Relaxed structures: CuAlSe2

In CuAlSe2, a fraction x of the Se atoms was replaced by S. Every composition used one cell of 8 atoms with 4 of these sites, and the atoms and the lattice relaxed.

CuAlSe2 (I-42d), relaxed in TM (VASP):
{"group": "I-42d", "cell": {"a": 5.564, "c": 10.978}, "sites": [["Al", "4b", 0, 0, 0.5], ["Cu", "4a", 0, 0, 0], ["Se", "8d", 0.2485, 0.75, 0.625]]}

CuAlSe2 (I-42d), relaxed in LDA (CP2K):
{"group": "I-42d", "cell": {"a": 5.521, "c": 10.952}, "sites": [["Al", "4b", 0, 0, 0.5], ["Cu", "4a", 0, 0, 0], ["Se", "8d", 0.2479, 0.75, 0.125]]}

Cu2Al2Se3S (C2), relaxed in r2SCAN+SOC (our DFT code):
{"group": "C2", "cell": {"a": 12.184, "b": 5.52, "c": 5.516, "beta": 116.54}, "sites": [["Al", "4c", 0.1226, 0.3659, 0.3787], ["Cu", "4c", 0.1179, 0.8866, 0.8518], ["S", "2b", 0, 0.1337, 0.5], ["Se", "2a", 0, 0.6199, 0], ["Se", "4c", 0.2498, 0.1207, 0.2498]]}

CuAlSeS (Cc), relaxed in r2SCAN+SOC (our DFT code):
{"group": "Cc", "cell": {"a": 7.697, "b": 7.698, "c": 6.585, "beta": 125.27}, "sites": [["Al", "4a", 0.3842, 0.1188, 0.0001], ["Cu", "4a", 0.3632, 0.3597, 0.4998], ["S", "4a", 0.4993, 0.12, 0.7503], ["Se", "4a", 0.0033, 0.1245, 0.7498]]}

CuAlSeS (Cc), relaxed in LDA (CP2K):
{"group": "Cc", "cell": {"a": 7.585, "b": 7.585, "c": 6.514, "beta": 125.17}, "sites": [["Al", "4a", 0.3844, 0.1188, 0], ["Cu", "4a", 0.3633, 0.3598, 0.4999], ["S", "4a", 0.0016, 0.3775, 0.2503], ["Se", "4a", 0.0007, 0.1221, 0.7499]]}

Cu2Al2SeS3 (C2), relaxed in HSE06 (our DFT code):
{"group": "C2", "cell": {"a": 11.884, "b": 5.406, "c": 5.421, "beta": 116.75}, "sites": [["Al", "4c", 0.1274, 0.6336, 0.8836], ["Cu", "4c", 0.1316, 0.1143, 0.3681], ["S", "2a", 0, 0.8665, 0], ["S", "4c", 0.2498, 0.8789, 0.7636], ["Se", "2b", 0, 0.38, 0.5]]}

CuAlS2 (I-42d), relaxed in r2SCAN+SOC (our DFT code):
{"group": "I-42d", "cell": {"a": 5.295, "c": 10.477}, "sites": [["Al", "4b", 0, 0, 0.5], ["Cu", "4a", 0, 0, 0], ["S", "8d", 0.2432, 0.75, 0.625]]}

CuAlS2 (I-42d), relaxed in TM (VASP):
{"group": "I-42d", "cell": {"a": 5.27, "c": 10.423}, "sites": [["Al", "4b", 0, 0, 0.5], ["Cu", "4a", 0, 0, 0], ["S", "8d", 0.2434, 0.75, 0.625]]}
